Relaxed structures: Y2Sc3InN6

One point defect at a time was put into Y2Sc3InN6: Sc vacancy (site 1 of 3); Y vacancy (site 1 of 2). The perfect cell has 24 atoms. Its lattice was held, and the atoms relaxed.

A neutral Sc vacancy (site 1 of 3) in Y2Sc3InN6 (Pmm2), 24-atom cell, spin-polarized, relaxed in r2SCAN (VASP):
23
Lattice="3.3063 4.6786 0 3.3063 -4.6786 0 -3.3063 0 -9.9138" pbc="T T T"
Y 1.653 2.339 -8.436
Y 1.653 -2.339 -8.248
N -1.653 -0.016 -8.15
N 1.653 0.016 -8.15
N 0 -2.339 -6.601
Sc 0 0 -6.594
Sc 3.306 0 -6.594
N 0 2.339 -6.601
Y 1.653 2.339 -4.973
N 1.653 -4.667 -4.94
N 1.653 -0.012 -4.94
Y 1.653 -2.339 -4.806
N 3.418 -2.339 -3.289
N 3.194 2.339 -3.289
Sc 0 0 -3.194
Sc 3.306 0 -3.194
N 4.96 -0.141 -1.737
N 1.653 0.141 -1.737
Sc 1.653 2.339 -1.658
In 0 0 -0.126
In 3.306 0 -0.126
N 3.421 -2.339 -0.035
N 3.192 2.339 -0.035

A neutral Sc vacancy (site 1 of 3) in Y2Sc3InN6 (Pmm2), 24-atom cell, spin-polarized, relaxed in PBEsol (VASP) (doubtful):
23
Lattice="3.2853 4.6431 0 3.2853 -4.6431 0 -3.2853 0 -9.839" pbc="T T T"
Y 1.643 2.322 -8.386
Y 1.643 -2.322 -8.196
N -1.643 -0.016 -8.068
N 1.643 0.016 -8.068
N 0.005 -2.322 -6.55
N -0.005 2.322 -6.55
Sc 0 0 -6.539
Sc 3.285 0 -6.539
N 1.643 -4.63 -4.908
N 1.643 -0.013 -4.908
Y 1.643 2.322 -4.926
Y 1.643 -2.322 -4.744
N 3.403 -2.322 -3.273
N 3.167 2.322 -3.273
Sc 0 0 -3.173
Sc 3.285 0 -3.173
N 4.928 -0.149 -1.74
N 1.643 0.149 -1.74
Sc 1.643 2.322 -1.656
In 0 0 -0.13
In 3.285 0 -0.13
N 3.399 -2.322 -0.024
N 3.172 2.322 -0.024

A neutral Y vacancy (site 1 of 2) in Y2Sc3InN6 (Pmm2), 24-atom cell, spin-polarized, relaxed in r2SCAN (VASP):
23
Lattice="3.3063 4.6786 0 3.3063 -4.6786 0 -3.3063 0 -9.9138" pbc="T T T"
Y 1.653 2.339 -8.356
Y 1.653 -2.339 -8.204
N -1.653 0.008 -8.172
N 1.653 -0.008 -8.172
N -0.084 -2.339 -6.688
N 0.084 2.339 -6.688
Sc 0 0 -6.537
Sc 3.306 0 -6.537
N 1.653 0.099 -4.938
Y 1.653 2.339 -4.907
N 1.653 4.58 -4.938
Sc 0 0 -3.293
Sc 3.306 0 -3.293
N 3.38 -2.339 -3.111
N 3.233 2.339 -3.111
Sc 1.653 -2.339 -1.812
N 1.653 -0.026 -1.733
N 4.96 0.026 -1.733
Sc 1.653 2.339 -1.65
N 3.316 -2.339 -0.105
In 0 0 -0.063
In 3.306 0 -0.063
N 3.297 2.339 -0.105

A neutral Y vacancy (site 1 of 2) in Y2Sc3InN6 (Pmm2), 24-atom cell, spin-polarized, relaxed in PBEsol (VASP) (doubtful):
23
Lattice="3.2853 4.6431 0 3.2853 -4.6431 0 -3.2853 0 -9.839" pbc="T T T"
Y 1.643 2.322 -8.285
Y 1.643 -2.322 -8.123
N -1.643 0.012 -8.1
N 1.643 -0.012 -8.1
N -0.091 -2.322 -6.644
N 0.091 2.322 -6.644
Sc 0 0 -6.479
Sc 3.285 0 -6.479
N 1.643 0.1 -4.901
Y 1.643 2.322 -4.878
N 1.643 4.543 -4.901
Sc 0 0 -3.274
Sc 3.285 0 -3.274
N 3.364 -2.322 -3.082
N 3.207 2.322 -3.082
Sc 1.643 -2.322 -1.802
N 1.643 -0.033 -1.732
N 4.928 0.033 -1.732
Sc 1.643 2.322 -1.641
N 3.299 -2.322 -0.113
In 0 0 -0.059
In 3.285 0 -0.059
N 3.271 2.322 -0.113
